Relaxed structures: BaCu

In BaCu, a fraction x of the Cu atoms was replaced by Au. Every composition used one cell of 8 atoms with 4 of these sites, and the atoms and the lattice relaxed.

BaCu (P63/mmc), relaxed in r2SCAN (our DFT code):
{"group": "P6_3/mmc", "cell": {"a": 4.461, "c": 16.556}, "sites": [["Ba", "4f", "1/3", "2/3", 0.6252], ["Cu", "2b", 0, 0, 0.25], ["Cu", "2c", "1/3", "2/3", 0.25]]}

BaCu (P63/mmc), relaxed in PBEsol (our DFT code):
{"group": "P6_3/mmc", "cell": {"a": 4.372, "c": 16.203}, "sites": [["Ba", "4f", "1/3", "2/3", 0.6245], ["Cu", "2b", 0, 0, 0.25], ["Cu", "2c", "1/3", "2/3", 0.25]]}

BaCu (P63/mmc), relaxed in LDA (VASP):
{"group": "P6_3/mmc", "cell": {"a": 4.303, "c": 15.86}, "sites": [["Ba", "4f", "1/3", "2/3", 0.6232], ["Cu", "2b", 0, 0, 0.25], ["Cu", "2c", "1/3", "2/3", 0.25]]}

BaCu (P63/mmc), relaxed in vdW-DF3-opt2 (Quantum ESPRESSO):
{"group": "P6_3/mmc", "cell": {"a": 4.405, "c": 16.061}, "sites": [["Ba", "4f", "1/3", "2/3", 0.6218], ["Cu", "2b", 0, 0, 0.25], ["Cu", "2c", "1/3", "2/3", 0.25]]}

BaCu (P63/mmc), relaxed in r2SCAN+SOC (our DFT code):
{"group": "P6_3/mmc", "cell": {"a": 4.458, "c": 16.632}, "sites": [["Ba", "4f", "1/3", "2/3", 0.6258], ["Cu", "2b", 0, 0, 0.25], ["Cu", "2c", "1/3", "2/3", 0.25]]}

BaCu (P63/mmc), relaxed in HSE06 (our DFT code):
{"group": "P6_3/mmc", "cell": {"a": 4.581, "c": 16.395}, "sites": [["Ba", "4f", "1/3", "2/3", 0.6255], ["Cu", "2b", 0, 0, 0.25], ["Cu", "2c", "1/3", "2/3", 0.25]]}

BaCu (P63/mmc), relaxed in optB88-vdW (SIESTA):
{"group": "P6_3/mmc", "cell": {"a": 4.407, "c": 16.206}, "sites": [["Ba", "4f", "1/3", "2/3", 0.6201], ["Cu", "2b", 0, 0, 0.25], ["Cu", "2c", "1/3", "2/3", 0.25]]}

Ba4Cu3Au (P-6m2), relaxed in PBEsol (our DFT code):
{"group": "P-6m2", "cell": {"a": 4.471, "c": 16.121}, "sites": [["Au", "1a", 0, 0, 0], ["Ba", "2h", "1/3", "2/3", 0.3767], ["Ba", "2i", "2/3", "1/3", 0.128], ["Cu", "1b", 0, 0, 0.5], ["Cu", "1c", "1/3", "2/3", 0], ["Cu", "1f", "2/3", "1/3", 0.5]]}

Ba4Cu3Au (P-6m2), relaxed in r2SCAN+SOC (our DFT code):
{"group": "P-6m2", "cell": {"a": 4.542, "c": 16.614}, "sites": [["Au", "1a", 0, 0, 0], ["Ba", "2h", "1/3", "2/3", 0.3779], ["Ba", "2i", "2/3", "1/3", 0.1257], ["Cu", "1b", 0, 0, 0.5], ["Cu", "1c", "1/3", "2/3", 0], ["Cu", "1f", "2/3", "1/3", 0.5]]}

Ba4Cu3Au (P-6m2), relaxed in HSE06 (our DFT code):
{"group": "P-6m2", "cell": {"a": 4.649, "c": 16.385}, "sites": [["Au", "1a", 0, 0, 0], ["Ba", "2h", "1/3", "2/3", 0.377], ["Ba", "2i", "2/3", "1/3", 0.1253], ["Cu", "1b", 0, 0, 0.5], ["Cu", "1c", "1/3", "2/3", 0], ["Cu", "1f", "2/3", "1/3", 0.5]]}

Ba2CuAu (P63/mmc), relaxed in PBEsol (our DFT code):
{"group": "P6_3/mmc", "cell": {"a": 4.548, "c": 16.098}, "sites": [["Au", "2b", 0, 0, 0.25], ["Ba", "4f", "1/3", "2/3", 0.6246], ["Cu", "2c", "1/3", "2/3", 0.25]]}

Ba2CuAu (P63/mmc), relaxed in LDA (VASP):
{"group": "P6_3/mmc", "cell": {"a": 4.488, "c": 15.793}, "sites": [["Au", "2b", 0, 0, 0.25], ["Ba", "4f", "1/3", "2/3", 0.6234], ["Cu", "2c", "1/3", "2/3", 0.25]]}

Ba2CuAu (P63/mmc), relaxed in vdW-DF3-opt2 (Quantum ESPRESSO):
{"group": "P6_3/mmc", "cell": {"a": 4.591, "c": 15.994}, "sites": [["Au", "2b", 0, 0, 0.25], ["Ba", "4f", "1/3", "2/3", 0.6222], ["Cu", "2c", "1/3", "2/3", 0.25]]}

Ba2CuAu (P63/mmc), relaxed in r2SCAN+SOC (our DFT code):
{"group": "P6_3/mmc", "cell": {"a": 4.605, "c": 16.629}, "sites": [["Au", "2b", 0, 0, 0.25], ["Ba", "4f", "1/3", "2/3", 0.6265], ["Cu", "2c", "1/3", "2/3", 0.25]]}

Ba2CuAu (P63/mmc), relaxed in HSE06 (our DFT code):
{"group": "P6_3/mmc", "cell": {"a": 4.699, "c": 16.399}, "sites": [["Au", "2b", 0, 0, 0.25], ["Ba", "4f", "1/3", "2/3", 0.6262], ["Cu", "2c", "1/3", "2/3", 0.25]]}

Ba2CuAu (P63/mmc), relaxed in optB88-vdW (SIESTA):
{"group": "P6_3/mmc", "cell": {"a": 4.612, "c": 15.983}, "sites": [["Au", "2b", 0, 0, 0.25], ["Ba", "4f", "1/3", "2/3", 0.6201], ["Cu", "2c", "1/3", "2/3", 0.25]]}

Ba4CuAu3 (P-6m2), relaxed in r2SCAN (our DFT code):
{"group": "P-6m2", "cell": {"a": 4.762, "c": 16.364}, "sites": [["Au", "1a", 0, 0, 0], ["Au", "1b", 0, 0, 0.5], ["Au", "1c", "1/3", "2/3", 0], ["Ba", "2h", "1/3", "2/3", 0.3786], ["Ba", "2i", "2/3", "1/3", 0.1234], ["Cu", "1f", "2/3", "1/3", 0.5]]}

Ba4CuAu3 (P-6m2), relaxed in PBEsol (our DFT code):
{"group": "P-6m2", "cell": {"a": 4.695, "c": 15.856}, "sites": [["Au", "1a", 0, 0, 0], ["Au", "1b", 0, 0, 0.5], ["Au", "1c", "1/3", "2/3", 0], ["Ba", "2h", "1/3", "2/3", 0.3774], ["Ba", "2i", "2/3", "1/3", 0.1251], ["Cu", "1f", "2/3", "1/3", 0.5]]}

Ba4CuAu3 (P-6m2), relaxed in r2SCAN+SOC (our DFT code):
{"group": "P-6m2", "cell": {"a": 4.74, "c": 16.429}, "sites": [["Au", "1a", 0, 0, 0], ["Au", "1b", 0, 0, 0.5], ["Au", "1c", "1/3", "2/3", 0], ["Ba", "2h", "1/3", "2/3", 0.379], ["Ba", "2i", "2/3", "1/3", 0.1229], ["Cu", "1f", "2/3", "1/3", 0.5]]}

Ba4CuAu3 (P-6m2), relaxed in HSE06 (our DFT code):
{"group": "P-6m2", "cell": {"a": 4.811, "c": 16.283}, "sites": [["Au", "1a", 0, 0, 0], ["Au", "1b", 0, 0, 0.5], ["Au", "1c", "1/3", "2/3", 0], ["Ba", "2h", "1/3", "2/3", 0.3777], ["Ba", "2i", "2/3", "1/3", 0.1228], ["Cu", "1f", "2/3", "1/3", 0.5]]}

BaAu (P63/mmc), relaxed in r2SCAN (our DFT code):
{"group": "P6_3/mmc", "cell": {"a": 4.875, "c": 16.164}, "sites": [["Au", "2b", 0, 0, 0.25], ["Au", "2c", "1/3", "2/3", 0.25], ["Ba", "4f", "1/3", "2/3", 0.6294]]}

BaAu (P63/mmc), relaxed in PBEsol (our DFT code):
{"group": "P6_3/mmc", "cell": {"a": 4.811, "c": 15.645}, "sites": [["Au", "2b", 0, 0, 0.25], ["Au", "2c", "1/3", "2/3", 0.25], ["Ba", "4f", "1/3", "2/3", 0.628]]}

BaAu (P63/mmc), relaxed in LDA (VASP):
{"group": "P6_3/mmc", "cell": {"a": 4.766, "c": 15.174}, "sites": [["Au", "2b", 0, 0, 0.25], ["Au", "2c", "1/3", "2/3", 0.25], ["Ba", "4f", "1/3", "2/3", 0.6262]]}

BaAu (P63/mmc), relaxed in vdW-DF3-opt2 (Quantum ESPRESSO):
{"group": "P6_3/mmc", "cell": {"a": 4.866, "c": 15.499}, "sites": [["Au", "2b", 0, 0, 0.25], ["Au", "2c", "1/3", "2/3", 0.25], ["Ba", "4f", "1/3", "2/3", 0.6256]]}

BaAu (P63/mmc), relaxed in r2SCAN+SOC (our DFT code):
{"group": "P6_3/mmc", "cell": {"a": 4.846, "c": 16.258}, "sites": [["Au", "2b", 0, 0, 0.25], ["Au", "2c", "1/3", "2/3", 0.25], ["Ba", "4f", "1/3", "2/3", 0.6298]]}

BaAu (P63/mmc), relaxed in HSE06 (our DFT code):
{"group": "P6_3/mmc", "cell": {"a": 4.886, "c": 16.227}, "sites": [["Au", "2b", 0, 0, 0.25], ["Au", "2c", "1/3", "2/3", 0.25], ["Ba", "4f", "1/3", "2/3", 0.6285]]}

BaAu (P63/mmc), relaxed in optB88-vdW (SIESTA):
{"group": "P6_3/mmc", "cell": {"a": 4.902, "c": 15.163}, "sites": [["Au", "2b", 0, 0, 0.25], ["Au", "2c", "1/3", "2/3", 0.25], ["Ba", "4f", "1/3", "2/3", 0.6214]]}
